Relaxed structures: La2Ga2Sn

In La2Ga2Sn, one Ga atom in 12 was replaced by Al, Si or Zn. All runs used one cell of 30 atoms, in which the atoms and the lattice relaxed.

La2Ga2Sn (P4/mbm), relaxed in r2SCAN:
{"group": "P4/mbm", "cell": {"a": 7.499, "c": 4.698}, "sites": [["Ga", "4h", 0.121, 0.379, 0.5], ["La", "4g", 0.1743, 0.6743, 0], ["Sn", "2b", 0, 0, 0.5]]}

La2Ga2Sn (P4/mbm), relaxed in PBEsol:
{"group": "P4/mbm", "cell": {"a": 7.399, "c": 4.622}, "sites": [["Ga", "4h", 0.1222, 0.3778, 0.5], ["La", "4g", 0.1741, 0.6741, 0], ["Sn", "2b", 0, 0, 0.5]]}

La2Ga2Sn (P4/mbm), relaxed in HSE06:
{"group": "P4/mbm", "cell": {"a": 7.496, "c": 4.699}, "sites": [["Ga", "4h", 0.1218, 0.3782, 0.5], ["La", "4g", 0.1741, 0.6741, 0], ["Sn", "2b", 0, 0, 0.5]]}

La2Ga2Sn (P4/mbm), relaxed in HSE03:
{"group": "P4/mbm", "cell": {"a": 7.508, "c": 4.698}, "sites": [["Ga", "4h", 0.1218, 0.3782, 0.5], ["La", "4g", 0.1742, 0.6742, 0], ["Sn", "2b", 0, 0, 0.5]]}

Al substituting for Ga in La2Ga2Sn (P4/mbm), 1 in 12, relaxed in r2SCAN:
{"group": "Amm2", "cell": {"a": 14.13, "b": 10.597, "c": 10.609}, "sites": [["Al", "2a", 0, 0, 0.8777], ["Ga", "2a", 0, 0, 0.1205], ["Ga", "4c", 0.3335, 0, 0.1214], ["Ga", "4c", 0.3337, 0, 0.8793], ["Ga", "4d", 0, 0.1212, 0.5016], ["Ga", "8f", 0.334, 0.1211, 0.4991], ["La", "2b", 0.5, 0, 0.3253], ["La", "2b", 0.5, 0, 0.6742], ["La", "4c", 0.1661, 0, 0.3259], ["La", "4c", 0.1687, 0, 0.6727], ["La", "4e", 0.5, 0.1742, 0.9999], ["La", "8f", 0.1674, 0.1749, 0.0006], ["Sn", "4d", 0, 0.2468, 0.7509], ["Sn", "8f", 0.3337, 0.2499, 0.25]]}

Al substituting for Ga in La2Ga2Sn (P4/mbm), 1 in 12, relaxed in PBEsol:
{"group": "Amm2", "cell": {"a": 13.898, "b": 10.459, "c": 10.473}, "sites": [["Al", "2a", 0, 0, 0.8765], ["Ga", "2a", 0, 0, 0.1218], ["Ga", "4c", 0.3335, 0, 0.1225], ["Ga", "4c", 0.3335, 0, 0.8781], ["Ga", "4d", 0, 0.1224, 0.5014], ["Ga", "8f", 0.3341, 0.1223, 0.4992], ["La", "2b", 0.5, 0, 0.3254], ["La", "2b", 0.5, 0, 0.6742], ["La", "4c", 0.1664, 0, 0.3261], ["La", "4c", 0.1686, 0, 0.6725], ["La", "4e", 0.5, 0.174, 0.9999], ["La", "8f", 0.1674, 0.1748, 0.0007], ["Sn", "4d", 0, 0.2481, 0.7508], ["Sn", "8f", 0.3336, 0.25, 0.25]]}

Al substituting for Ga in La2Ga2Sn (P4/mbm), 1 in 12, relaxed in HSE06:
{"group": "Amm2", "cell": {"a": 14.125, "b": 10.596, "c": 10.607}, "sites": [["Al", "2a", 0, 0, 0.8772], ["Ga", "2a", 0, 0, 0.1213], ["Ga", "4c", 0.3335, 0, 0.122], ["Ga", "4c", 0.3337, 0, 0.8785], ["Ga", "4d", 0, 0.1219, 0.5013], ["Ga", "8f", 0.3339, 0.1218, 0.4992], ["La", "2b", 0.5, 0, 0.3256], ["La", "2b", 0.5, 0, 0.674], ["La", "4c", 0.1663, 0, 0.3261], ["La", "4c", 0.1683, 0, 0.6728], ["La", "4e", 0.5, 0.174, 0.9999], ["La", "8f", 0.1673, 0.1745, 0.0006], ["Sn", "4d", 0, 0.2474, 0.7509], ["Sn", "8f", 0.3336, 0.25, 0.25]]}

Al substituting for Ga in La2Ga2Sn (P4/mbm), 1 in 12, relaxed in HSE03:
{"group": "Amm2", "cell": {"a": 14.125, "b": 10.611, "c": 10.622}, "sites": [["Al", "2a", 0, 0, 0.8772], ["Ga", "2a", 0, 0, 0.1212], ["Ga", "4c", 0.3335, 0, 0.122], ["Ga", "4c", 0.3337, 0, 0.8785], ["Ga", "4d", 0, 0.1219, 0.5013], ["Ga", "8f", 0.3339, 0.1218, 0.4992], ["La", "2b", 0.5, 0, 0.3255], ["La", "2b", 0.5, 0, 0.6741], ["La", "4c", 0.1663, 0, 0.3259], ["La", "4c", 0.1683, 0, 0.6729], ["La", "4e", 0.5, 0.1741, 0.9999], ["La", "8f", 0.1673, 0.1746, 0.0006], ["Sn", "4d", 0, 0.2473, 0.7509], ["Sn", "8f", 0.3336, 0.25, 0.25]]}

Si substituting for Ga in La2Ga2Sn (P4/mbm), 1 in 12, relaxed in r2SCAN:
{"group": "Amm2", "cell": {"a": 14.051, "b": 10.633, "c": 10.568}, "sites": [["Ga", "2a", 0, 0, 0.1183], ["Ga", "4c", 0.3329, 0, 0.121], ["Ga", "4c", 0.3334, 0, 0.8784], ["Ga", "4d", 0, 0.1205, 0.4995], ["Ga", "8f", 0.332, 0.1209, 0.501], ["La", "2b", 0.5, 0, 0.3265], ["La", "2b", 0.5, 0, 0.6739], ["La", "4c", 0.1634, 0, 0.6772], ["La", "4c", 0.1663, 0, 0.3244], ["La", "4e", 0.5, 0.1748, 0.0001], ["La", "8f", 0.1649, 0.1743, 0.9988], ["Si", "2a", 0, 0, 0.8833], ["Sn", "4d", 0, 0.2473, 0.2489], ["Sn", "8f", 0.3334, 0.25, 0.25]]}

Si substituting for Ga in La2Ga2Sn (P4/mbm), 1 in 12, relaxed in PBEsol:
{"group": "Amm2", "cell": {"a": 13.83, "b": 10.485, "c": 10.427}, "sites": [["Ga", "2a", 0, 0, 0.1198], ["Ga", "4c", 0.3332, 0, 0.1221], ["Ga", "4c", 0.3335, 0, 0.8773], ["Ga", "4d", 0, 0.1217, 0.4996], ["Ga", "8f", 0.3318, 0.1221, 0.5007], ["La", "2b", 0.5, 0, 0.327], ["La", "2b", 0.5, 0, 0.6733], ["La", "4c", 0.1636, 0, 0.6771], ["La", "4c", 0.1661, 0, 0.3246], ["La", "4e", 0.5, 0.1748, 0.9998], ["La", "8f", 0.165, 0.1737, 0.9989], ["Si", "2a", 0, 0, 0.8809], ["Sn", "4d", 0, 0.2489, 0.2496], ["Sn", "8f", 0.3334, 0.25, 0.25]]}

Si substituting for Ga in La2Ga2Sn (P4/mbm), 1 in 12, relaxed in HSE06:
{"group": "Amm2", "cell": {"a": 14.034, "b": 10.622, "c": 10.565}, "sites": [["Ga", "2a", 0, 0, 0.1192], ["Ga", "4c", 0.3326, 0, 0.1216], ["Ga", "4c", 0.3332, 0, 0.8777], ["Ga", "4d", 0, 0.1211, 0.4993], ["Ga", "8f", 0.3318, 0.1217, 0.5011], ["La", "2b", 0.5, 0, 0.3267], ["La", "2b", 0.5, 0, 0.6737], ["La", "4c", 0.163, 0, 0.6773], ["La", "4c", 0.166, 0, 0.3245], ["La", "4e", 0.5, 0.1745, 0], ["La", "8f", 0.1644, 0.1739, 0.9986], ["Si", "2a", 0, 0, 0.8823], ["Sn", "4d", 0, 0.248, 0.2493], ["Sn", "8f", 0.3335, 0.25, 0.75]]}

Si substituting for Ga in La2Ga2Sn (P4/mbm), 1 in 12, relaxed in HSE03:
{"group": "Amm2", "cell": {"a": 14.035, "b": 10.638, "c": 10.582}, "sites": [["Ga", "2a", 0, 0, 0.1192], ["Ga", "4c", 0.3327, 0, 0.1216], ["Ga", "4c", 0.3333, 0, 0.8777], ["Ga", "4d", 0, 0.1211, 0.4993], ["Ga", "8f", 0.3318, 0.1217, 0.5011], ["La", "2b", 0.5, 0, 0.3266], ["La", "2b", 0.5, 0, 0.6737], ["La", "4c", 0.163, 0, 0.6774], ["La", "4c", 0.166, 0, 0.3245], ["La", "4e", 0.5, 0.1746, 0], ["La", "8f", 0.1644, 0.1739, 0.9986], ["Si", "2a", 0, 0, 0.8822], ["Sn", "4d", 0, 0.2481, 0.2493], ["Sn", "8f", 0.3335, 0.25, 0.75]]}

Zn substituting for Ga in La2Ga2Sn (P4/mbm), 1 in 12, relaxed in r2SCAN:
{"group": "Amm2", "cell": {"a": 14.088, "b": 10.574, "c": 10.622}, "sites": [["Ga", "2a", 0, 0, 0.1194], ["Ga", "4c", 0.3325, 0, 0.879], ["Ga", "4c", 0.3331, 0, 0.1212], ["Ga", "4d", 0, 0.1213, 0.5004], ["Ga", "8f", 0.3338, 0.121, 0.4996], ["La", "2b", 0.5, 0, 0.3252], ["La", "2b", 0.5, 0, 0.6748], ["La", "4c", 0.166, 0, 0.326], ["La", "4c", 0.1676, 0, 0.6733], ["La", "4e", 0.5, 0.1737, 0], ["La", "8f", 0.1667, 0.1744, 0.0002], ["Sn", "4d", 0, 0.2459, 0.7514], ["Sn", "8f", 0.3329, 0.2498, 0.2499], ["Zn", "2a", 0, 0, 0.8793]]}

Zn substituting for Ga in La2Ga2Sn (P4/mbm), 1 in 12, relaxed in PBEsol:
{"group": "Amm2", "cell": {"a": 13.865, "b": 10.434, "c": 10.475}, "sites": [["Ga", "2a", 0, 0, 0.1204], ["Ga", "4c", 0.333, 0, 0.1222], ["Ga", "4c", 0.333, 0, 0.8779], ["Ga", "4d", 0, 0.1224, 0.5003], ["Ga", "8f", 0.3335, 0.1221, 0.4999], ["La", "2b", 0.5, 0, 0.3254], ["La", "2b", 0.5, 0, 0.6746], ["La", "4c", 0.166, 0, 0.3258], ["La", "4c", 0.1672, 0, 0.6738], ["La", "4e", 0.5, 0.1739, 0.0002], ["La", "8f", 0.1666, 0.1744, 0.9999], ["Sn", "4d", 0, 0.2469, 0.7511], ["Sn", "8f", 0.333, 0.2498, 0.2499], ["Zn", "2a", 0, 0, 0.8781]]}

Zn substituting for Ga in La2Ga2Sn (P4/mbm), 1 in 12, relaxed in HSE06:
{"group": "Amm2", "cell": {"a": 14.107, "b": 10.574, "c": 10.624}, "sites": [["Ga", "2a", 0, 0, 0.1201], ["Ga", "4c", 0.3323, 0, 0.8784], ["Ga", "4c", 0.3335, 0, 0.1218], ["Ga", "4d", 0, 0.122, 0.5004], ["Ga", "8f", 0.334, 0.1217, 0.4995], ["La", "2b", 0.5, 0, 0.3255], ["La", "2b", 0.5, 0, 0.6744], ["La", "4c", 0.1663, 0, 0.3263], ["La", "4c", 0.168, 0, 0.6727], ["La", "4e", 0.5, 0.1735, 0.9999], ["La", "8f", 0.1671, 0.1742, 0.0007], ["Sn", "4d", 0, 0.2466, 0.7512], ["Sn", "8f", 0.3329, 0.2498, 0.2498], ["Zn", "2a", 0, 0, 0.8783]]}

Zn substituting for Ga in La2Ga2Sn (P4/mbm), 1 in 12, relaxed in HSE03:
{"group": "Amm2", "cell": {"a": 14.103, "b": 10.59, "c": 10.639}, "sites": [["Ga", "2a", 0, 0, 0.1203], ["Ga", "4c", 0.3323, 0, 0.8783], ["Ga", "4c", 0.3334, 0, 0.1219], ["Ga", "4d", 0, 0.122, 0.5005], ["Ga", "8f", 0.334, 0.1218, 0.4996], ["La", "2b", 0.5, 0, 0.3254], ["La", "2b", 0.5, 0, 0.6745], ["La", "4c", 0.1663, 0, 0.3261], ["La", "4c", 0.168, 0, 0.6728], ["La", "4e", 0.5, 0.1736, 0.9999], ["La", "8f", 0.1671, 0.1744, 0.0006], ["Sn", "4d", 0, 0.2467, 0.7511], ["Sn", "8f", 0.333, 0.2498, 0.2498], ["Zn", "2a", 0, 0, 0.8782]]}
